Relaxed structures: KNbCl6

The crystal structure of KNbCl6 was changed from P21 to Pmn21 or R3m. The composition was held, and the atoms and the lattice relaxed within each structure's symmetry.

KNbCl6 (I-4m2), unstable to distortion according to a learned potential, relaxed in optB88-vdW (CP2K):
{"group": "I-4m2", "cell": {"a": 6.912, "c": 9.747}, "sites": [["Cl", "4f", 0, 0.5, 0.5064], ["Cl", "8h", 0.2429, 0.2571, 0.75], ["K", "2b", 0, 0, 0.5], ["Nb", "2d", 0, 0.5, 0.75]]}

KNbCl6 (F-43m), relaxed in optB88-vdW (CP2K):
{"group": "F-43m", "cell": {"a": 9.764}, "sites": [["Cl", "24g", 0.0068, 0.25, 0.25], ["K", "4a", 0, 0, 0], ["Nb", "4c", 0.25, 0.25, 0.25]]}
